Relaxed structures: La8Ge3AsTe4

In La8Ge3AsTe4, one Te atom in 8 (site 2 of 2) was replaced by Cl or Se. All runs used one cell of 32 atoms, in which the atoms and the lattice relaxed.

Cl substituting for Te (site 2 of 2) in La8Ge3AsTe4 (R-3m), 1 in 8, relaxed in r2SCAN:
{"group": "C2/m", "cell": {"a": 15.509, "b": 8.952, "c": 15.791, "beta": 109.05}, "sites": [["As", "4i", 0.249, 0, 0.7484], ["Cl", "2c", 0, 0, 0.5], ["Ge", "4i", 0.2492, 0.5, 0.7469], ["Ge", "8j", 0, 0.2488, 0.7482], ["La", "4i", 0.1196, 0.5, 0.3623], ["La", "4i", 0.1198, 0, 0.8619], ["La", "4i", 0.1199, 0, 0.3626], ["La", "4i", 0.1209, 0.5, 0.8619], ["La", "8j", 0.129, 0.2482, 0.1387], ["La", "8j", 0.1291, 0.2517, 0.6385], ["Te", "2a", 0, 0, 0], ["Te", "2b", 0, 0.5, 0], ["Te", "2d", 0, 0.5, 0.5], ["Te", "4e", 0.25, 0.25, 0], ["Te", "4f", 0.25, 0.25, 0.5]]}

Cl substituting for Te (site 2 of 2) in La8Ge3AsTe4 (R-3m), 1 in 8, relaxed in PBEsol:
{"group": "C2/m", "cell": {"a": 15.28, "b": 8.817, "c": 15.482, "beta": 109.15}, "sites": [["As", "4i", 0.249, 0, 0.7485], ["Cl", "2c", 0, 0, 0.5], ["Ge", "4i", 0.2487, 0.5, 0.7457], ["Ge", "8j", 0, 0.2488, 0.2518], ["La", "4i", 0.1199, 0, 0.3649], ["La", "4i", 0.1206, 0.5, 0.3638], ["La", "4i", 0.1207, 0, 0.8632], ["La", "4i", 0.1215, 0.5, 0.8629], ["La", "8j", 0.128, 0.2495, 0.6361], ["La", "8j", 0.1291, 0.2486, 0.1377], ["Te", "2a", 0, 0, 0], ["Te", "2b", 0, 0.5, 0], ["Te", "2d", 0, 0.5, 0.5], ["Te", "4e", 0.25, 0.25, 0], ["Te", "4f", 0.25, 0.25, 0.5]]}

Se substituting for Te (site 2 of 2) in La8Ge3AsTe4 (R-3m), 1 in 8, relaxed in r2SCAN:
{"group": "C2/m", "cell": {"a": 15.525, "b": 8.961, "c": 15.775, "beta": 109.13}, "sites": [["As", "4i", 0.2492, 0, 0.7487], ["Ge", "4i", 0.2487, 0.5, 0.746], ["Ge", "8j", 0.0001, 0.2493, 0.2513], ["La", "4i", 0.1184, 0, 0.3664], ["La", "4i", 0.1195, 0, 0.8615], ["La", "4i", 0.1197, 0.5, 0.3624], ["La", "4i", 0.121, 0.5, 0.8608], ["La", "8j", 0.1259, 0.2464, 0.6344], ["La", "8j", 0.1298, 0.2471, 0.14], ["Se", "2c", 0, 0, 0.5], ["Te", "2a", 0, 0, 0], ["Te", "2b", 0, 0.5, 0], ["Te", "2d", 0, 0.5, 0.5], ["Te", "4e", 0.25, 0.25, 0], ["Te", "4f", 0.25, 0.25, 0.5]]}

Se substituting for Te (site 2 of 2) in La8Ge3AsTe4 (R-3m), 1 in 8, relaxed in PBEsol:
{"group": "C2/m", "cell": {"a": 15.29, "b": 8.825, "c": 15.479, "beta": 109.21}, "sites": [["As", "4i", 0.2493, 0, 0.7488], ["Ge", "4i", 0.2485, 0.5, 0.7455], ["Ge", "8j", 0.0001, 0.2493, 0.2511], ["La", "4i", 0.1188, 0, 0.368], ["La", "4i", 0.1204, 0, 0.8628], ["La", "4i", 0.1207, 0.5, 0.3639], ["La", "4i", 0.1215, 0.5, 0.8622], ["La", "8j", 0.1254, 0.2452, 0.6328], ["La", "8j", 0.1297, 0.248, 0.1386], ["Se", "2c", 0, 0, 0.5], ["Te", "2a", 0, 0, 0], ["Te", "2b", 0, 0.5, 0], ["Te", "2d", 0, 0.5, 0.5], ["Te", "4e", 0.25, 0.25, 0], ["Te", "4f", 0.25, 0.25, 0.5]]}
